Relaxed structures: NbWCN

Films of NbWCN with (010) faces were cut to different thicknesses. Each has the bulk's composition, and bare surfaces. Indices refer to the conventional cell of the ordered crystal (Cm). The in-plane lattice was held at the bulk's, and all atoms relaxed.

NbWCN (Cm), relaxed in LDA:
{"group": "Cm", "cell": {"a": 7.566, "b": 2.903, "c": 5.036, "beta": 131.66}, "sites": [["C", "2a", 0.0049, 0.5, 0.1678], ["N", "2a", 0.4959, 0.5, 0.6652], ["Nb", "2a", 0.2501, 0.5, 0.7487], ["W", "2a", 0.2492, 0, 0.2516]]}

The (010) surface of NbWCN (Cm), 4.4 Å film, relaxed in LDA:
12
Lattice="5.6529 0.0007 0 -0.0059 5.0355 0 0 0 15.9025" pbc="T T F"
Nb 1.414 2.544 6.533
C 0.016 4.133 6.625
W 4.231 2.7 6.663
N 2.801 4.061 6.663
Nb 4.258 0.065 7.951
N 0.023 1.679 7.951
C 2.788 1.657 7.951
W 1.402 4.975 7.951
W 4.231 2.7 9.24
N 2.801 4.061 9.24
C 0.016 4.133 9.278
Nb 1.414 2.544 9.369

The (010) surface of NbWCN (Cm), 5.8 Å film, relaxed in LDA:
16
Lattice="5.6529 0.0007 0 -0.0059 5.0355 0 0 0 17.3538" pbc="T T F"
Nb 1.427 2.574 6.537
C 0.016 4.104 6.64
W 4.221 2.673 6.682
N 2.806 4.062 6.681
Nb 4.247 0.031 7.933
C 2.829 1.684 7.938
N 5.64 1.681 7.933
W 1.4 5.015 7.91
Nb 1.417 2.548 9.421
W 4.229 2.498 9.444
C -0.001 4.201 9.416
N 2.811 4.198 9.421
W 1.398 0.155 10.672
N 5.635 1.545 10.673
C 2.846 1.587 10.714
Nb 4.257 0.057 10.817

The (010) surface of NbWCN (Cm), 7.3 Å film, relaxed in LDA:
20
Lattice="5.6529 0.0007 0 -0.0059 5.0355 0 0 0 18.8051" pbc="T T F"
Nb 1.421 2.566 6.537
C 0.016 4.101 6.639
W 4.224 2.666 6.662
N 2.811 4.049 6.689
Nb 4.248 0.041 7.931
C 2.825 1.679 7.94
N 5.638 1.678 7.943
W 1.401 5.006 7.931
Nb 1.405 2.524 9.403
W 4.232 2.535 9.403
C 0.022 4.243 9.403
N 2.81 4.202 9.403
Nb 4.248 0.041 10.874
C 2.825 1.679 10.865
N 5.638 1.678 10.862
W 1.401 5.006 10.874
W 4.224 2.666 12.143
N 2.811 4.049 12.116
C 0.016 4.101 12.166
Nb 1.421 2.566 12.268

The (010) surface of NbWCN (Cm), 8.7 Å film, relaxed in LDA:
24
Lattice="5.6529 0.0007 0 -0.0059 5.0355 0 0 0 20.2563" pbc="T T F"
Nb 1.42 2.561 6.537
C 0.014 4.094 6.64
W 4.223 2.658 6.666
N 2.813 4.045 6.688
Nb 4.248 0.036 7.931
W 1.4 5.007 7.922
C 2.829 1.679 7.951
N 5.636 1.674 7.957
Nb 1.409 2.535 9.404
W 4.231 2.529 9.422
C 0.022 4.234 9.399
N 2.805 4.2 9.41
W 1.408 0.011 10.835
N 5.634 1.683 10.846
Nb 4.238 0.017 10.853
C 2.851 1.717 10.857
W 4.23 2.49 12.335
Nb 1.419 2.553 12.326
C -0.001 4.196 12.305
N 2.807 4.191 12.299
W 1.4 0.14 13.59
N 5.642 1.527 13.568
C 2.843 1.577 13.617
Nb 4.25 0.044 13.719
